Relaxed structures: Ge4SSe2Te

The S and Se atoms of Ge4SSe2Te were arranged in different patterns on the sites that they share. All patterns used one cell of 16 atoms with 6 of these sites, and the atoms and the lattice relaxed.

Ge4SSe2Te (Pm), Pm order with 22% unlike pairs, relaxed in rev-vdW-DF2 (VASP):
{"group": "Pm", "cell": {"a": 4.474, "b": 3.914, "c": 11.025, "beta": 90.73}, "sites": [["Ge", "1a", 0.1246, 0, 0.8704], ["Ge", "1a", 0.3441, 0, 0.3905], ["Ge", "1b", 0.6092, 0.5, 0.6147], ["Ge", "1b", 0.9294, 0.5, 0.1413], ["S", "1b", 0.998, 0.5, 0.3586], ["Se", "1a", 0.9926, 0, 0.6387], ["Se", "1b", 0.5062, 0.5, 0.8442], ["Te", "1a", 0.4959, 0, 0.1416]]}

Ge4SSe2Te (Pm), Pm order with 67% unlike pairs, relaxed in rev-vdW-DF2 (VASP):
{"group": "Pm", "cell": {"a": 4.486, "b": 3.915, "c": 10.969, "beta": 90.74}, "sites": [["Ge", "1a", 0.1072, 0, 0.8628], ["Ge", "1a", 0.375, 0, 0.3939], ["Ge", "1b", 0.6349, 0.5, 0.617], ["Ge", "1b", 0.9193, 0.5, 0.1287], ["S", "1a", 0.9834, 0, 0.6459], ["Se", "1b", 0.4925, 0.5, 0.845], ["Se", "1b", 0.9959, 0.5, 0.3626], ["Te", "1a", 0.4918, 0, 0.1441]]}

Ge4SSe2Te (Pm), Pm order with 44% unlike pairs, relaxed in rev-vdW-DF2 (VASP):
{"group": "Pm", "cell": {"a": 4.481, "b": 3.911, "c": 10.996, "beta": 90.3}, "sites": [["Ge", "1a", 0.6003, 0, 0.3716], ["Ge", "1a", 0.9292, 0, 0.8759], ["Ge", "1b", 0.1392, 0.5, 0.1257], ["Ge", "1b", 0.3676, 0.5, 0.6112], ["S", "1a", 0.4878, 0, 0.1557], ["Se", "1a", 0.9895, 0, 0.6437], ["Se", "1b", 0.9862, 0.5, 0.3543], ["Te", "1b", 0.5001, 0.5, 0.8621]]}
